Orthorhombic Ti5Ir from first principles

This crystal was derived from Nb5Ru (Cmmm) by replacing Nb by Ti, then replacing Ru by Ir.

We optimised the atoms and lattice with plane-wave r2SCAN in our DFT code, keeping the symmetry. We then ran RPA@r2SCAN (VASP) on the result. For comparison we relaxed it with the hybrid HSE06 (our DFT code) and PBEsol (our DFT code).

Computing times, on virtual CPUs of a shared AMD EPYC server
Method | k-points | One run
r2SCAN (our DFT code) | 10×10×13 | 90 s on 1 CPU
r2SCAN (VASP) | 10×10×13 | not given
PBEsol (our DFT code) | 10×10×13 | 64 s on 1 CPU
r2SCAN (our DFT code, second run) | 10×10×13 | 70 s on 1 CPU
HSE06 (our DFT code) | 8×8×11 | 41 s on 8 CPUs
HISS (our DFT code) | 8×8×11 | 53 s on 8 CPUs
RPA@r2SCAN (VASP) | n/a | not given
PBEsol+DMFT (w2dynamics) | 12×8×8 | not given
One run is the wall time to compute the 6-atom cell from scratch, at fixed geometry with those k-points, plus any analysis of its bands, orbitals and charges, which differs between methods. The RPA's time for a cell covers about twenty starts of its program, on the primitive cell and several k-meshes, which count as one run. DMFT's k-points and times are for primitive cells, which can have fewer atoms, and one run covers its bands and all the iterations of its loop.

The RPA's numerical error is about 5 meV per atom in a crystal with a clear gap and 15 in one without, or at times three times that, so it doesn't resolve smaller differences. HSE06 tends to make a metal's bands too wide and its moments too large, so a GGA is often nearer to measurement. The density of states is a broadened average over interpolated bands, and can be 20% or more from the value at the Fermi level itself.

The crystal is orthorhombic (Cmmm). Its primitive cell in JSON:
{"lattice_angstrom": [[2.2475, 0.0, 6.987], [2.2475, 0.0, -6.987], [0.0, 3.0926, 0.0]], "species": ["Ti", "Ti", "Ti", "Ti", "Ti", "Ir"], "fractional": [[0.0, 0.0, 0.0], [0.6526, 0.3474, 0.0], [0.3474, 0.6526, 0.0], [0.823, 0.177, 0.5], [0.177, 0.823, 0.5], [0.5, 0.5, 0.5]]}

At 0 K, r2SCAN finds no imaginary vibration at the zone centre.

Property | Method and value
Formation energy (eV/atom) | r2SCAN gives −0.384, HSE06 gives −0.388, PBEsol gives −0.357, RPA@r2SCAN gives −0.335
Volume per atom (Å³) | r2SCAN gives 16.19, HSE06 gives 16.11, PBEsol gives 15.69
Bulk modulus (GPa) | PBEsol gives 147
Density of states at E_F (states/eV per atom) | r2SCAN gives 1.22, HSE06 gives 0.81, PBEsol gives 1.36
Shear modulus (GPa) | PBEsol gives 54
Debye temperature from elasticity (K) | PBEsol gives 355

It has no band gap in r2SCAN, and the states at the Fermi level are mainly Ti d. It has none in HSE06 or HISS either. Dynamical mean-field theory (PBEsol+DMFT in w2dynamics; U = 3.7 eV and J = 0.57 eV on Ti d) describes the paramagnet at 600 K. Such results depend on U and J. The paramagnet is a Fermi liquid. It has a mass enhancement of 1.2 and no large unscreened d moment.